Relaxed structures: Al5P2As2Sb

In Al5P2As2Sb, one P atom in 8 (site 1 of 2) was replaced by C, Si or Bi. All runs used one cell of 40 atoms, in which the atoms and the lattice relaxed.

Al5P2As2Sb (R3m), relaxed in r2SCAN:
{"group": "R3m", "cell": {"a": 4.025, "c": 49.425}, "sites": [["Al", "3a", 0, 0, 0.0043], ["Al", "3a", 0, 0, 0.1995], ["Al", "3a", 0, 0, 0.4004], ["Al", "3a", 0, 0, 0.5954], ["Al", "3a", 0, 0, 0.8], ["As", "3a", 0, 0, 0.1498], ["As", "3a", 0, 0, 0.7502], ["P", "3a", 0, 0, 0.3523], ["P", "3a", 0, 0, 0.5474], ["Sb", "3a", 0, 0, 0.9507]]}

Al5P2As2Sb (R3m), relaxed in PBEsol:
{"group": "R3m", "cell": {"a": 4.019, "c": 49.327}, "sites": [["Al", "3a", 0, 0, 0.2], ["Al", "3a", 0, 0, 0.4046], ["Al", "3a", 0, 0, 0.5997], ["Al", "3a", 0, 0, 0.8003], ["Al", "3a", 0, 0, 0.9956], ["As", "3a", 0, 0, 0.2498], ["As", "3a", 0, 0, 0.8502], ["P", "3a", 0, 0, 0.4526], ["P", "3a", 0, 0, 0.6478], ["Sb", "3a", 0, 0, 0.0492]]}

Al5P2As2Sb (R3m), relaxed in r2SCAN+rVV10:
{"group": "R3m", "cell": {"a": 4.016, "c": 49.315}, "sites": [["Al", "3a", 0, 0, 0.2], ["Al", "3a", 0, 0, 0.4046], ["Al", "3a", 0, 0, 0.5996], ["Al", "3a", 0, 0, 0.8005], ["Al", "3a", 0, 0, 0.9956], ["As", "3a", 0, 0, 0.2498], ["As", "3a", 0, 0, 0.8502], ["P", "3a", 0, 0, 0.4526], ["P", "3a", 0, 0, 0.6477], ["Sb", "3a", 0, 0, 0.0493]]}

C substituting for P (site 1 of 2) in Al5P2As2Sb (R3m), 1 in 8, spin-polarized, relaxed in r2SCAN:
{"group": "R3m", "cell": {"a": 7.929, "c": 49.469}, "sites": [["Al", "3a", 0, 0, 0.0967], ["Al", "3a", 0, 0, 0.2994], ["Al", "3a", 0, 0, 0.507], ["Al", "3a", 0, 0, 0.6977], ["Al", "3a", 0, 0, 0.8939], ["Al", "9b", 0.0018, 0.5009, 0.6989], ["Al", "9b", 0.0457, 0.5229, 0.5084], ["Al", "9b", 0.1679, 0.3358, 0.2333], ["Al", "9b", 0.168, 0.336, 0.4277], ["Al", "9b", 0.1682, 0.3364, 0.6317], ["As", "3a", 0, 0, 0.2501], ["As", "3a", 0, 0, 0.6482], ["As", "9b", 0.0012, 0.5006, 0.6496], ["As", "9b", 0.1707, 0.3414, 0.5824], ["C", "3a", 0, 0, 0.8533], ["P", "3a", 0, 0, 0.0487], ["P", "9b", 0.0035, 0.5018, 0.8522], ["P", "9b", 0.1672, 0.3344, 0.3802], ["Sb", "3a", 0, 0, 0.4518], ["Sb", "9b", 0.0052, 0.5026, 0.4534]]}

C substituting for P (site 1 of 2) in Al5P2As2Sb (R3m), 1 in 8, spin-polarized, relaxed in PBEsol:
{"group": "R3m", "cell": {"a": 7.912, "c": 49.383}, "sites": [["Al", "3a", 0, 0, 0.2006], ["Al", "3a", 0, 0, 0.4031], ["Al", "3a", 0, 0, 0.6063], ["Al", "3a", 0, 0, 0.8023], ["Al", "3a", 0, 0, 0.9929], ["Al", "9b", 0.0025, 0.5013, 0.6002], ["Al", "9b", 0.0029, 0.5015, 0.4056], ["Al", "9b", 0.0032, 0.5016, 0.2017], ["Al", "9b", 0.1677, 0.3354, 0.1342], ["Al", "9b", 0.1897, 0.3794, 0.3249], ["As", "3a", 0, 0, 0.25], ["As", "3a", 0, 0, 0.8519], ["As", "9b", 0.0087, 0.5044, 0.2511], ["As", "9b", 0.1673, 0.3346, 0.1836], ["C", "3a", 0, 0, 0.6468], ["P", "3a", 0, 0, 0.4511], ["P", "9b", 0.0012, 0.5006, 0.4532], ["P", "9b", 0.169, 0.338, 0.9814], ["Sb", "3a", 0, 0, 0.048], ["Sb", "9b", 0.1694, 0.3389, 0.3797]]}

C substituting for P (site 1 of 2) in Al5P2As2Sb (R3m), 1 in 8, spin-polarized, relaxed in r2SCAN+rVV10:
{"group": "R3m", "cell": {"a": 7.91, "c": 49.368}, "sites": [["Al", "3a", 0, 0, 0.2006], ["Al", "3a", 0, 0, 0.4033], ["Al", "3a", 0, 0, 0.6061], ["Al", "3a", 0, 0, 0.8023], ["Al", "3a", 0, 0, 0.993], ["Al", "9b", 0.0024, 0.5012, 0.6], ["Al", "9b", 0.0028, 0.5014, 0.4057], ["Al", "9b", 0.0031, 0.5016, 0.2017], ["Al", "9b", 0.1676, 0.3352, 0.1344], ["Al", "9b", 0.1895, 0.3791, 0.3249], ["As", "3a", 0, 0, 0.2499], ["As", "3a", 0, 0, 0.8519], ["As", "9b", 0.0082, 0.5041, 0.251], ["As", "9b", 0.1673, 0.3345, 0.1837], ["C", "3a", 0, 0, 0.6467], ["P", "3a", 0, 0, 0.4513], ["P", "9b", 0.0011, 0.5006, 0.4532], ["P", "9b", 0.1686, 0.3372, 0.9812], ["Sb", "3a", 0, 0, 0.0481], ["Sb", "9b", 0.1693, 0.3386, 0.3799]]}

Si substituting for P (site 1 of 2) in Al5P2As2Sb (R3m), 1 in 8, spin-polarized, relaxed in r2SCAN:
{"group": "R3m", "cell": {"a": 8.03, "c": 49.872}, "sites": [["Al", "3a", 0, 0, 0.2008], ["Al", "3a", 0, 0, 0.4071], ["Al", "3a", 0, 0, 0.5994], ["Al", "3a", 0, 0, 0.8007], ["Al", "3a", 0, 0, 0.9942], ["Al", "9b", 0, 0.5, 0.9941], ["Al", "9b", 0.0007, 0.5003, 0.4054], ["Al", "9b", 0.0014, 0.5007, 0.8014], ["Al", "9b", 0.0015, 0.5008, 0.5995], ["Al", "9b", 0.1676, 0.3352, 0.5335], ["As", "3a", 0, 0, 0.25], ["As", "3a", 0, 0, 0.8496], ["As", "9b", 0.0008, 0.5004, 0.8505], ["As", "9b", 0.1671, 0.3342, 0.5825], ["P", "3a", 0, 0, 0.4541], ["P", "9b", 0.167, 0.334, 0.7861], ["P", "9b", 0.1671, 0.3342, 0.9808], ["Sb", "3a", 0, 0, 0.0484], ["Sb", "9b", 0.0047, 0.5024, 0.0487], ["Si", "3a", 0, 0, 0.6478]]}

Si substituting for P (site 1 of 2) in Al5P2As2Sb (R3m), 1 in 8, spin-polarized, relaxed in PBEsol:
{"group": "R3m", "cell": {"a": 8.016, "c": 49.777}, "sites": [["Al", "3a", 0, 0, 0.0927], ["Al", "3a", 0, 0, 0.2991], ["Al", "3a", 0, 0, 0.5058], ["Al", "3a", 0, 0, 0.6995], ["Al", "3a", 0, 0, 0.9004], ["Al", "9b", 0.002, 0.501, 0.2999], ["Al", "9b", 0.1668, 0.3336, 0.8392], ["Al", "9b", 0.1672, 0.3344, 0.428], ["Al", "9b", 0.1675, 0.335, 0.032], ["Al", "9b", 0.1675, 0.3351, 0.2337], ["As", "3a", 0, 0, 0.2498], ["As", "3a", 0, 0, 0.6505], ["As", "9b", 0.0006, 0.5003, 0.2508], ["As", "9b", 0.1672, 0.3343, 0.9828], ["P", "3a", 0, 0, 0.0456], ["P", "9b", 0.0006, 0.5003, 0.0473], ["P", "9b", 0.0009, 0.5004, 0.8524], ["Sb", "3a", 0, 0, 0.4517], ["Sb", "9b", 0.1695, 0.339, 0.7848], ["Si", "3a", 0, 0, 0.8521]]}

Si substituting for P (site 1 of 2) in Al5P2As2Sb (R3m), 1 in 8, spin-polarized, relaxed in r2SCAN+rVV10:
{"group": "R3m", "cell": {"a": 8.011, "c": 49.765}, "sites": [["Al", "3a", 0, 0, 0.0058], ["Al", "3a", 0, 0, 0.1993], ["Al", "3a", 0, 0, 0.4006], ["Al", "3a", 0, 0, 0.5928], ["Al", "3a", 0, 0, 0.7992], ["Al", "9b", 0.0019, 0.5009, 0.7998], ["Al", "9b", 0.1668, 0.3335, 0.3392], ["Al", "9b", 0.167, 0.334, 0.9279], ["Al", "9b", 0.1674, 0.3348, 0.5319], ["Al", "9b", 0.1675, 0.3349, 0.7338], ["As", "3a", 0, 0, 0.1504], ["As", "3a", 0, 0, 0.75], ["As", "9b", 0.0008, 0.5004, 0.7509], ["As", "9b", 0.1671, 0.3342, 0.4828], ["P", "3a", 0, 0, 0.5458], ["P", "9b", 0.0006, 0.5003, 0.5472], ["P", "9b", 0.0009, 0.5004, 0.3525], ["Sb", "3a", 0, 0, 0.9517], ["Sb", "9b", 0.1691, 0.3383, 0.2847], ["Si", "3a", 0, 0, 0.3522]]}

Bi substituting for P (site 1 of 2) in Al5P2As2Sb (R3m), 1 in 8, relaxed in r2SCAN:
{"group": "R3m", "cell": {"a": 8.114, "c": 49.737}, "sites": [["Al", "3a", 0, 0, 0.0946], ["Al", "3a", 0, 0, 0.2994], ["Al", "3a", 0, 0, 0.4961], ["Al", "3a", 0, 0, 0.7002], ["Al", "3a", 0, 0, 0.9072], ["Al", "9b", 0.0019, 0.5009, 0.3008], ["Al", "9b", 0.0265, 0.5132, 0.4974], ["Al", "9b", 0.1672, 0.3344, 0.4328], ["Al", "9b", 0.1672, 0.3345, 0.2378], ["Al", "9b", 0.1684, 0.3369, 0.0324], ["As", "3a", 0, 0, 0.3487], ["As", "3a", 0, 0, 0.7498], ["As", "9b", 0.0012, 0.5006, 0.3503], ["As", "9b", 0.1695, 0.3391, 0.0818], ["Bi", "3a", 0, 0, 0.148], ["P", "3a", 0, 0, 0.9545], ["P", "9b", 0.0005, 0.5003, 0.1476], ["P", "9b", 0.1673, 0.3345, 0.2857], ["Sb", "3a", 0, 0, 0.5493], ["Sb", "9b", 0.006, 0.503, 0.5508]]}

Bi substituting for P (site 1 of 2) in Al5P2As2Sb (R3m), 1 in 8, relaxed in PBEsol:
{"group": "R3m", "cell": {"a": 8.1, "c": 49.634}, "sites": [["Al", "3a", 0, 0, 0.0945], ["Al", "3a", 0, 0, 0.2992], ["Al", "3a", 0, 0, 0.496], ["Al", "3a", 0, 0, 0.7002], ["Al", "3a", 0, 0, 0.9076], ["Al", "9b", 0.0022, 0.5011, 0.3007], ["Al", "9b", 0.0273, 0.5136, 0.4974], ["Al", "9b", 0.1672, 0.3344, 0.4328], ["Al", "9b", 0.1673, 0.3346, 0.2378], ["Al", "9b", 0.1686, 0.3372, 0.0324], ["As", "3a", 0, 0, 0.3485], ["As", "3a", 0, 0, 0.7499], ["As", "9b", 0.0013, 0.5007, 0.3503], ["As", "9b", 0.1698, 0.3395, 0.0818], ["Bi", "3a", 0, 0, 0.1481], ["P", "3a", 0, 0, 0.9548], ["P", "9b", 0.001, 0.5005, 0.1477], ["P", "9b", 0.1673, 0.3346, 0.2857], ["Sb", "3a", 0, 0, 0.5491], ["Sb", "9b", 0.0067, 0.5034, 0.5507]]}

Bi substituting for P (site 1 of 2) in Al5P2As2Sb (R3m), 1 in 8, relaxed in r2SCAN+rVV10:
{"group": "R3m", "cell": {"a": 8.094, "c": 49.618}, "sites": [["Al", "3a", 0, 0, 0.2002], ["Al", "3a", 0, 0, 0.4073], ["Al", "3a", 0, 0, 0.5946], ["Al", "3a", 0, 0, 0.7994], ["Al", "3a", 0, 0, 0.996], ["Al", "9b", 0.002, 0.501, 0.8008], ["Al", "9b", 0.0266, 0.5133, 0.9974], ["Al", "9b", 0.1672, 0.3344, 0.9328], ["Al", "9b", 0.1673, 0.3346, 0.7378], ["Al", "9b", 0.1685, 0.337, 0.5324], ["As", "3a", 0, 0, 0.2498], ["As", "3a", 0, 0, 0.8487], ["As", "9b", 0.0013, 0.5006, 0.8504], ["As", "9b", 0.1696, 0.3392, 0.5818], ["Bi", "3a", 0, 0, 0.648], ["P", "3a", 0, 0, 0.4546], ["P", "9b", 0.0007, 0.5003, 0.6476], ["P", "9b", 0.1673, 0.3346, 0.7857], ["Sb", "3a", 0, 0, 0.0492], ["Sb", "9b", 0.0062, 0.5031, 0.0507]]}
